Relaxed structures: SnGe6Si3

In SnGe6Si3, one Ge atom in 18 (site 3 of 6) was replaced by Ga or Bi. All runs used one cell of 30 atoms, in which the atoms and the lattice relaxed.

Ga substituting for Ge (site 3 of 6) in SnGe6Si3 (R3m), 1 in 18, relaxed in r2SCAN:
30
Lattice="0 6.9429 -0.0004 -6.0127 3.4715 -0.0002 0 -2.3153 16.5578" pbc="T T T"
Sn -3.999 2.318 0.905
Sn 0 2.307 0.905
Sn -2.014 5.79 0.905
Si -4.015 2.31 3.502
Si 0 2.323 3.502
Si -1.998 5.782 3.502
Ge -2.004 1.157 4.28
Ge -4.009 4.629 4.28
Ge 0 4.629 4.275
Ga 0 4.628 6.721
Ge -2.004 1.157 6.757
Ge -4.009 4.628 6.757
Ge 0 -0.017 7.536
Ge -1.991 3.479 7.535
Ge -4.022 6.951 7.535
Si 0 0.01 9.944
Si -2.015 3.465 9.943
Si -3.998 6.937 9.943
Si -4.013 2.311 10.672
Si 0 2.319 10.668
Si -2 5.782 10.672
Ge -4.012 2.311 13.083
Ge 0 2.317 13.077
Ge -2.001 5.783 13.083
Ge -2.002 1.157 13.911
Ge -4.011 4.629 13.911
Ge 0 4.625 13.921
Ge -1.998 1.16 16.347
Ge -4.014 4.631 16.347
Ge 0 4.621 16.355

Ga substituting for Ge (site 3 of 6) in SnGe6Si3 (R3m), 1 in 18, relaxed in PBE (doubtful: it relaxed to a cell whose proportions differ from the given one's by over 8%):
30
Lattice="0 7.0183 -0.0002 -6.0786 3.5091 -0.0001 0 -2.3398 16.7563" pbc="T T T"
Sn -4.042 2.344 0.925
Sn 0 2.33 0.925
Sn -2.037 5.853 0.925
Si -4.059 2.336 3.546
Si 0 2.349 3.545
Si -2.02 5.845 3.545
Ge -2.026 1.17 4.331
Ge -4.053 4.679 4.331
Ge 0 4.68 4.328
Ge -2.026 1.17 6.844
Ge -4.053 4.679 6.843
Ga 0 4.678 6.805
Ge 0 -0.018 7.635
Ge -2.011 3.518 7.634
Ge -4.067 7.028 7.634
Si 0 0.011 10.067
Si -2.037 3.503 10.067
Si -4.042 7.012 10.066
Si -4.057 2.336 10.792
Si 0 2.345 10.788
Si -2.022 5.845 10.792
Ge -4.056 2.337 13.228
Ge 0 2.343 13.221
Ge -2.023 5.846 13.228
Ge -2.024 1.171 14.071
Ge -4.055 4.68 14.071
Ge 0 4.676 14.083
Ge -2.02 1.173 16.543
Ge -4.059 4.682 16.543
Ge 0 4.671 16.551

Bi substituting for Ge (site 3 of 6) in SnGe6Si3 (R3m), 1 in 18, relaxed in r2SCAN:
30
Lattice="0 7.0342 -0.0009 -6.0924 3.5171 -0.0004 0 -2.3468 16.5723" pbc="T T T"
Sn -4.045 2.35 0.826
Sn 0 2.336 0.825
Sn -2.047 5.867 0.826
Si 0 2.319 3.426
Si -4.037 2.356 3.427
Si -2.055 5.874 3.426
Ge 0 4.69 4.026
Ge -2.03 1.172 4.216
Ge -4.063 4.689 4.216
Ge -2.03 1.171 6.701
Ge -4.062 4.689 6.701
Bi 0 4.688 6.759
Ge 0 0.231 7.652
Ge -2.233 3.4 7.652
Ge -3.859 6.917 7.651
Si 0 0.022 10.049
Si -2.051 3.505 10.049
Si -4.041 7.022 10.048
Si -4.072 2.338 10.727
Si 0 2.355 10.722
Si -2.021 5.855 10.727
Ge -4.071 2.337 13.14
Ge 0 2.354 13.131
Ge -2.021 5.854 13.14
Ge -2.028 1.172 13.923
Ge -4.065 4.689 13.923
Ge 0 4.684 13.952
Ge -2.022 1.176 16.372
Ge -4.07 4.693 16.371
Ge 0 4.677 16.393

Bi substituting for Ge (site 3 of 6) in SnGe6Si3 (R3m), 1 in 18, relaxed in PBE (doubtful: it relaxed to a cell whose proportions differ from the given one's by over 8%):
30
Lattice="0 7.1166 0.0003 -6.1614 3.5583 0.0001 0 -2.3716 16.7945" pbc="T T T"
Sn -4.09 2.377 0.842
Sn 0 2.362 0.842
Sn -2.071 5.935 0.842
Si 0 2.347 3.467
Si -4.083 2.386 3.468
Si -2.078 5.944 3.468
Ge 0 4.745 4.076
Ge -2.053 1.187 4.266
Ge -4.108 4.745 4.266
Ge -2.053 1.186 6.792
Ge -4.108 4.745 6.792
Bi 0 4.744 6.844
Ge 0 0.224 7.767
Ge -2.25 3.445 7.768
Ge -3.911 7.003 7.768
Si 0 0.022 10.193
Si -2.073 3.549 10.193
Si -4.089 7.108 10.193
Si -4.116 2.369 10.869
Si 0 2.383 10.864
Si -2.046 5.927 10.869
Ge -4.117 2.367 13.309
Ge 0 2.383 13.301
Ge -2.044 5.926 13.309
Ge -2.051 1.188 14.108
Ge -4.11 4.746 14.108
Ge 0 4.741 14.136
Ge -2.044 1.193 16.593
Ge 0 4.734 16.615
Ge -4.117 4.751 16.593
